Hf12Co3Pt (Fm-3)

This crystal was built from V3Pd (Pm-3n) by replacing V by Hf, then replacing Pd by Pt, then replacing 75% of the Pt by Co in an ordered pattern.

Method
Structure relaxed by r2SCAN in the program VASP. Relaxed separately: PBEsol (VASP), the machine-learned potential MACE-MPA-0 and BEEF-vdW (VASP).

Computing times, on virtual CPUs of a shared Intel Xeon server
Method | k-points | One run
r2SCAN (VASP) | 6×6×6 | 6.6 min on 16 CPUs
PBEsol (VASP) | 6×6×6 | 3.6 min on 8 CPUs
BEEF-vdW (VASP) | 6×6×6 | 3.2 min on 8 CPUs
MACE-MPA-0 | n/a | under 1 s on 1 CPU
One run is the wall time to compute the 16-atom cell from scratch, at fixed geometry with those k-points, plus any analysis of its bands, orbitals and charges, which differs between methods.

A machine-learned potential finds that this structure, once disturbed, distorts and gains at least 26 meV per atom. The properties listed below are for a state with no moment on Co. BEEF-vdW is a GGA with nonlocal correlation for dispersion forces, fitted with surface chemistry in mind. The density of states is a broadened average over interpolated bands, and can be 20% or more from the value at the Fermi level itself.

Structure
Cubic, Fm-3 (No. 202), with a = 10.610 Å
Hf 48h (0, 0.2475, 0.1254)
Co 8c (1/4, 1/4, 1/4), 4a (0, 0, 0)
Pt 4b (0, 0, 1/2)

Properties
Property | r2SCAN | PBEsol | MACE-MPA-0 | BEEF-vdW
Formation energy (eV/atom) | −0.041 | −0.117 | −0.063 | −0.068
Volume per atom (Å³) | 18.66 | 18.21 | 19.30 | 19.14
Density of states within 0.4 eV of E_F (states/eV per atom) | 1.17 | 1.22 | n/a | 1.30

It has no band gap in r2SCAN, and the states at the Fermi level are mainly Hf d and Co d.

Stability
At 0 K, MACE-MPA-0 finds it unstable, with imaginary vibration at the zone centre (down to 64i cm⁻¹).